Relaxed structures: Hg4S3Se

One point defect at a time was put into Hg4S3Se: S vacancy (site 1 of 6); S-on-Se antisite (site 2 of 2); Hg interstitial. The perfect cell has 48 atoms. Its lattice was held, and the atoms relaxed.

Hg4S3Se (P3m1), relaxed in PBEsol:
{"group": "P3m1", "cell": {"a": 4.199, "c": 27.462}, "sites": [["Hg", "1b", "1/3", "2/3", 0.1224], ["Hg", "1b", "1/3", "2/3", 0.3778], ["Hg", "1b", "1/3", "2/3", 0.6219], ["Hg", "1b", "1/3", "2/3", 0.878], ["Hg", "1c", "2/3", "1/3", 0.0002], ["Hg", "1c", "2/3", "1/3", 0.2442], ["Hg", "1c", "2/3", "1/3", 0.5002], ["Hg", "1c", "2/3", "1/3", 0.7557], ["S", "1b", "1/3", "2/3", 0.0295], ["S", "1b", "1/3", "2/3", 0.5296], ["S", "1b", "1/3", "2/3", 0.7847], ["S", "1c", "2/3", "1/3", 0.152], ["S", "1c", "2/3", "1/3", 0.4071], ["S", "1c", "2/3", "1/3", 0.9071], ["Se", "1b", "1/3", "2/3", 0.281], ["Se", "1c", "2/3", "1/3", 0.6586]]}

A neutral S vacancy (site 1 of 6) in Hg4S3Se (P3m1), 48-atom cell, relaxed in PBEsol:
47
Lattice="0 7.2729 0 -6.2985 -3.6364 0 0 0 27.4619" pbc="T T T"
Hg -2.268 -1.157 0.115
Hg -4.333 2.54 0.117
Hg -0.122 2.493 0.05
S -0.173 2.522 2.583
S -2.352 -1.177 2.686
S -4.358 2.621 2.688
Hg -2.27 1.269 3.35
Hg -0.138 4.965 3.352
Hg -4.446 -2.284 3.807
S -2.033 1.44 5.919
S -0.167 4.675 5.92
Hg -5.34 -1.766 6.344
Hg -1.58 -0.779 6.79
Hg -4.315 1.755 6.785
Se -6.208 -1.264 8.965
Se -4.045 2.46 9.327
Se -2.052 5.911 9.331
Hg -6.12 1.13 10.201
Hg -1.94 1.102 10.202
Hg -4.377 -2.321 10.413
S -6.203 1.119 12.773
S -1.971 1.178 12.773
S -4.105 4.795 12.876
Hg -4.106 2.31 13.611
Hg -1.953 6.039 13.608
Hg -6.209 -1.263 13.738
S -4.158 2.399 16.185
S -2.057 6.038 16.184
S -6.262 -1.233 16.267
Hg -4.138 4.814 17.047
Hg -6.256 1.214 17.055
Hg -2.079 1.174 17.055
Se -4.209 -2.419 19.721
Se -2.113 1.217 19.721
Se -0.013 4.857 19.721
Hg -2.107 -1.207 20.767
Hg -4.209 2.427 20.765
Hg -0.012 2.43 20.763
S -2.169 -1.164 23.301
S -4.277 2.458 23.3
S -0.09 2.474 23.304
Hg -4.274 -2.383 24.102
Hg -2.18 1.252 24.179
Hg -0.075 4.896 24.179
S -4.336 -2.347 26.661
S -2.253 1.279 26.732
S -0.136 4.945 26.732

A neutral S-on-Se antisite (site 2 of 2) in Hg4S3Se (P3m1), 48-atom cell, relaxed in PBEsol:
{"group": "P31m", "cell": {"a": 7.273, "c": 27.462}, "sites": [["Hg", "1a", 0, 0, 0.1214], ["Hg", "1a", 0, 0, 0.3779], ["Hg", "1a", 0, 0, 0.6261], ["Hg", "1a", 0, 0, 0.8782], ["Hg", "2b", "1/3", "2/3", 0.1218], ["Hg", "2b", "1/3", "2/3", 0.3794], ["Hg", "2b", "1/3", "2/3", 0.623], ["Hg", "2b", "1/3", "2/3", 0.8754], ["Hg", "3c", 0, 0.6646, 0.999], ["Hg", "3c", 0, 0.6668, 0.2444], ["Hg", "3c", 0, 0.6685, 0.5012], ["Hg", "3c", 0, 0.6772, 0.754], ["S", "1a", 0, 0, 0.2151], ["S", "1a", 0, 0, 0.4704], ["S", "1a", 0, 0, 0.7193], ["S", "1a", 0, 0, 0.9708], ["S", "2b", "1/3", "2/3", 0.2153], ["S", "2b", "1/3", "2/3", 0.4716], ["S", "2b", "1/3", "2/3", 0.969], ["S", "3c", 0, 0.6664, 0.0924], ["S", "3c", 0, 0.6688, 0.5942], ["S", "3c", 0, 0.6688, 0.8467], ["Se", "2b", "1/3", "2/3", 0.7197], ["Se", "3c", 0, 0.6656, 0.3417]]}

A neutral Hg interstitial in Hg4S3Se (P3m1), 48-atom cell, relaxed in PBEsol:
49
Lattice="0 7.2729 0 -6.2985 -3.6364 0 0 0 27.4619" pbc="T T T"
S -2.136 -1.232 2.473
S -4.234 2.401 2.475
S -0.042 2.4 2.459
Hg -4.242 -2.445 3.23
Hg -0.039 4.82 3.233
Hg -2.131 1.191 3.251
S -4.243 -2.401 5.792
S -2.16 1.177 5.814
S -0.003 4.799 5.794
Hg -4.237 2.473 6.535
Hg -2.078 6.003 6.54
Hg -0.082 2.376 6.611
Se -2.265 -1.261 9.21
Se -4.32 2.31 9.207
Se -6.285 -1.209 9.272
Hg -2.052 1.238 10.172
Hg -0.265 4.91 10.348
Hg -4.277 4.583 10.367
Hg -4.243 -0.022 11.603
S -1.997 1.276 12.886
S -4.224 4.674 12.963
S -0.166 4.923 12.954
Hg -6.27 -1.186 13.78
Hg -2.212 -1.141 13.798
Hg -4.199 2.294 13.802
S -2.161 -1.215 16.324
S -4.234 2.375 16.327
S -0.018 2.416 16.311
Hg -2.111 1.207 17.127
Hg -4.24 4.804 17.104
Hg -0.062 4.837 17.106
Se -4.238 -2.447 19.746
Se -0.039 4.825 19.748
Se -2.133 1.192 19.763
Hg -4.24 2.406 20.739
Hg -2.137 6.032 20.741
Hg -0.033 2.404 20.752
S -4.237 2.402 23.266
S -0.033 2.403 23.275
S -2.137 6.037 23.267
Hg -2.137 1.189 24.044
Hg -4.233 4.823 24.056
Hg -0.037 4.83 24.054
S -2.138 1.188 26.595
S -4.233 4.825 26.604
S -0.035 4.828 26.603
Hg -2.133 -1.232 27.38
Hg -4.232 2.401 27.382
Hg -0.039 2.4 27.365
